Relaxed structures: InAlNSb

In InAlNSb, every In atom was replaced by B or As. Each began in the structure of InAlNSb, and the atoms and the lattice relaxed within its symmetry.

InAlNSb (R3m), relaxed in PBEsol (VASP):
{"group": "R3m", "cell": {"a": 3.869, "c": 19.773}, "sites": [["Al", "3a", 0, 0, 0.0252], ["In", "3a", 0, 0, 0.4809], ["N", "3a", 0, 0, 0.1192], ["Sb", "3a", 0, 0, 0.6247]]}

InAlNSb (R3m), relaxed in rSCAN (VASP):
{"group": "R3m", "cell": {"a": 3.914, "c": 19.561}, "sites": [["Al", "3a", 0, 0, 0.9764], ["In", "3a", 0, 0, 0.5182], ["N", "3a", 0, 0, 0.8817], ["Sb", "3a", 0, 0, 0.3737]]}

AsAlNSb (R3m), unstable to distortion according to a learned potential, relaxed in rSCAN (VASP):
{"group": "R3m", "cell": {"a": 4.067, "c": 17.201}, "sites": [["Al", "3a", 0, 0, 0.9785], ["As", "3a", 0, 0, 0.5264], ["N", "3a", 0, 0, 0.8701], ["Sb", "3a", 0, 0, 0.375]]}

AsAlNSb (R3m), held on the lattice of InAlNSb, relaxed in PBEsol (VASP):
{"group": "R3m", "cell": {"a": 3.869, "c": 19.774}, "sites": [["Al", "3a", 0, 0, 0.031], ["As", "3a", 0, 0, 0.4709], ["N", "3a", 0, 0, 0.1265], ["Sb", "3a", 0, 0, 0.6216]]}

AsAlNSb (R3m), held on the lattice of InAlNSb, relaxed in rSCAN (VASP):
{"group": "R3m", "cell": {"a": 3.914, "c": 19.561}, "sites": [["Al", "3a", 0, 0, 0.9712], ["As", "3a", 0, 0, 0.527], ["N", "3a", 0, 0, 0.875], ["Sb", "3a", 0, 0, 0.3768]]}
